Relaxed structures: FeCo2Te4

Hydrostatic pressure was applied to FeCo2Te4. The atoms and the lattice relaxed at each pressure.

FeCo2Te4 (C2/m), spin-polarized, relaxed in r2SCAN+rVV10 (VASP) (doubtful):
{"group": "C2/m", "cell": {"a": 12.973, "b": 3.828, "c": 6.667, "beta": 120.73}, "sites": [["Co", "4i", 0.245, 0.5, 0.755], ["Fe", "2a", 0, 0, 0], ["Te", "4i", 0.1322, 0, 0.8007], ["Te", "4i", 0.1357, 0.5, 0.3053]]}

FeCo2Te4 (C2/m), at 2.5 GPa, spin-polarized, relaxed in PBE (VASP):
{"group": "C2/m", "cell": {"a": 12.336, "b": 3.839, "c": 6.596, "beta": 120.48}, "sites": [["Co", "4i", 0.2408, 0.5, 0.7283], ["Fe", "2a", 0, 0, 0], ["Te", "4i", 0.1233, 0, 0.458], ["Te", "4i", 0.1311, 0.5, 0.9709]]}

FeCo2Te4 (C2/m), at 2.5 GPa, spin-polarized, relaxed in r2SCAN+rVV10 (VASP) (doubtful):
{"group": "C2/m", "cell": {"a": 12.779, "b": 3.8, "c": 6.613, "beta": 121.0}, "sites": [["Co", "4i", 0.2441, 0.5, 0.734], ["Fe", "2a", 0, 0, 0], ["Te", "4i", 0.1297, 0, 0.4627], ["Te", "4i", 0.1353, 0.5, 0.9665]]}

FeCo2Te4 (C2/m), at 5 GPa, spin-polarized, relaxed in PBE (VASP):
{"group": "C2/m", "cell": {"a": 12.192, "b": 3.817, "c": 6.541, "beta": 120.5}, "sites": [["Co", "4i", 0.2402, 0.5, 0.7278], ["Fe", "2a", 0, 0, 0], ["Te", "4i", 0.1217, 0, 0.4578], ["Te", "4i", 0.1307, 0.5, 0.9708]]}

FeCo2Te4 (C2/m), at 5 GPa, spin-polarized, relaxed in r2SCAN+rVV10 (VASP) (doubtful):
{"group": "C2/m", "cell": {"a": 12.595, "b": 3.776, "c": 6.566, "beta": 121.02}, "sites": [["Co", "4i", 0.2434, 0.5, 0.7331], ["Fe", "2a", 0, 0, 0], ["Te", "4i", 0.1276, 0, 0.4619], ["Te", "4i", 0.135, 0.5, 0.9667]]}

FeCo2Te4 (C2/m), at 5 GPa, spin-polarized, relaxed in PBEsol (CP2K):
{"group": "C2/m", "cell": {"a": 12.213, "b": 3.816, "c": 6.541, "beta": 120.67}, "sites": [["Co", "4i", 0.2422, 0.5, 0.7301], ["Fe", "2a", 0, 0, 0], ["Te", "4i", 0.1211, 0, 0.4587], ["Te", "4i", 0.1301, 0.5, 0.9681]]}

FeCo2Te4 (C2/m), at 10 GPa, spin-polarized, relaxed in PBE (VASP):
{"group": "C2/m", "cell": {"a": 11.979, "b": 3.78, "c": 6.45, "beta": 120.58}, "sites": [["Co", "4i", 0.2396, 0.5, 0.7271], ["Fe", "2a", 0, 0, 0], ["Te", "4i", 0.1195, 0, 0.4577], ["Te", "4i", 0.1304, 0.5, 0.9706]]}

FeCo2Te4 (C2/m), at 10 GPa, spin-polarized, relaxed in r2SCAN+rVV10 (VASP) (doubtful):
{"group": "C2/m", "cell": {"a": 12.034, "b": 3.744, "c": 6.43, "beta": 120.45}, "sites": [["Co", "4i", 0.239, 0.5, 0.7273], ["Fe", "2a", 0, 0, 0], ["Te", "4i", 0.1211, 0, 0.4577], ["Te", "4i", 0.1313, 0.5, 0.9706]]}

FeCo2Te4 (C2/m), at 10 GPa, spin-polarized, relaxed in PBEsol (CP2K):
{"group": "C2/m", "cell": {"a": 12.0, "b": 3.779, "c": 6.454, "beta": 120.71}, "sites": [["Co", "4i", 0.2415, 0.5, 0.7293], ["Fe", "2a", 0, 0, 0], ["Te", "4i", 0.1191, 0, 0.458], ["Te", "4i", 0.1296, 0.5, 0.9681]]}
